Relaxed structures: K2NaIrH6

In K2NaIrH6, a fraction x of the K atoms was replaced by Ag. Every composition used one cell of 10 atoms with 2 of these sites, and the atoms and the lattice relaxed.

K2NaIrH6 (Fm-3m), relaxed in LDA (our DFT code):
{"group": "Fm-3m", "cell": {"a": 7.855}, "sites": [["H", "24e", 0, 0, 0.2868], ["Ir", "4b", 0, 0, 0.5], ["K", "8c", 0.25, 0.25, 0.25], ["Na", "4a", 0, 0, 0]]}

K2NaIrH6 (Fm-3m), relaxed in r2SCAN+D3(BJ) (our DFT code):
{"group": "Fm-3m", "cell": {"a": 7.944}, "sites": [["H", "24e", 0, 0, 0.2887], ["Ir", "4b", 0, 0, 0.5], ["K", "8c", 0.25, 0.25, 0.25], ["Na", "4a", 0, 0, 0]]}

KAgNaIrH6 (F-43m), unstable to distortion according to a learned potential, relaxed in PBEsol (VASP):
{"group": "F-43m", "cell": {"a": 7.579}, "sites": [["Ag", "4d", 0.25, 0.25, 0.75], ["H", "24f", 0, 0, 0.2805], ["Ir", "4b", 0, 0, 0.5], ["K", "4c", 0.25, 0.25, 0.25], ["Na", "4a", 0, 0, 0]]}

KAgNaIrH6 (F-43m), unstable to distortion according to a learned potential, relaxed in LDA (our DFT code):
{"group": "F-43m", "cell": {"a": 7.454}, "sites": [["Ag", "4d", 0.25, 0.25, 0.75], ["H", "24f", 0, 0, 0.2782], ["Ir", "4b", 0, 0, 0.5], ["K", "4c", 0.25, 0.25, 0.25], ["Na", "4a", 0, 0, 0]]}

KAgNaIrH6 (F-43m), unstable to distortion according to a learned potential, relaxed in r2SCAN+D3(BJ) (our DFT code):
{"group": "F-43m", "cell": {"a": 7.568}, "sites": [["Ag", "4d", 0.25, 0.25, 0.75], ["H", "24f", 0, 0, 0.281], ["Ir", "4b", 0, 0, 0.5], ["K", "4c", 0.25, 0.25, 0.25], ["Na", "4a", 0, 0, 0]]}

Ag2NaIrH6 (Fm-3m), unstable to distortion according to a learned potential, relaxed in PBEsol (VASP):
{"group": "Fm-3m", "cell": {"a": 7.267}, "sites": [["Ag", "8c", 0.25, 0.25, 0.25], ["H", "24e", 0, 0, 0.2736], ["Ir", "4b", 0, 0, 0.5], ["Na", "4a", 0, 0, 0]]}

Ag2NaIrH6 (Fm-3m), unstable to distortion according to a learned potential, relaxed in r2SCAN+D3(BJ) (our DFT code):
{"group": "Fm-3m", "cell": {"a": 7.278}, "sites": [["Ag", "8c", 0.25, 0.25, 0.25], ["H", "24e", 0, 0, 0.2749], ["Ir", "4b", 0, 0, 0.5], ["Na", "4a", 0, 0, 0]]}
